Tetragonal Ni8Pd2AlGa5 from first principles

Ni8Pd2AlGa5 was derived from Ni4AuAl3 (P4/mmm) by replacing Au by Pd, then replacing 83.3% of the Al by Ga in an ordered pattern.

We optimised the atoms and lattice with plane-wave r2SCAN in VASP, keeping the symmetry. For comparison we relaxed it with the machine-learned potential PET-OMat-S.

Computing times, on virtual CPUs of a shared Intel Xeon server
Method | k-points | One run
r2SCAN (VASP) | 6×6×6 | 2.8 min on 16 CPUs
PET-OMat-S | n/a | under 1 s on 1 CPU
One run is the wall time to compute the 16-atom cell from scratch, at fixed geometry with those k-points, plus any analysis of its bands, orbitals and charges, which differs between methods.

The properties listed below are for a state with no moment on Ni. The density of states is a broadened average over interpolated bands, and can be 20% or more from the value at the Fermi level itself.

Property | Method and value
Formation energy (eV/atom) | r2SCAN gives −0.405, PET-OMat-S gives −0.398
Volume per atom (Å³) | r2SCAN gives 12.08, PET-OMat-S gives 12.45
Bulk modulus (GPa) | PET-OMat-S gives 161
Density of states within 0.4 eV of E_F (states/eV per atom) | r2SCAN gives 0.41

It has no band gap in r2SCAN, and the states at the Fermi level are mainly Ni d.

At 0 K, PET-OMat-S finds no imaginary vibration in a supercell of 64 atoms. Its r2SCAN energy of mixing from Ni4PdAl3 and Ni4PdGa3 in the P4/mmm structure is −3 meV/atom.

The crystal is tetragonal (I4/mmm). Its primitive cell in extended XYZ format, in Å:
16
Lattice="-3.8084 3.8084 0 -3.8084 -3.8084 0 3.8084 0 6.6611" pbc="T T T"
Ga 0 0 3.331
Ga -3.808 0 3.331
Ga -1.904 1.904 6.636
Ga -1.904 1.904 0.025
Ga -1.904 -1.904 3.331
Al -1.904 1.904 3.331
Ni -3.81 -1.904 1.778
Ni -3.807 1.904 1.778
Ni -0.002 1.904 4.883
Ni 0.002 -1.904 4.883
Ni -5.713 -0.002 1.778
Ni -1.904 0.002 1.778
Ni 1.904 -0.002 4.883
Ni -1.904 0.002 4.883
Pd 0 0 0
Pd -3.808 0 0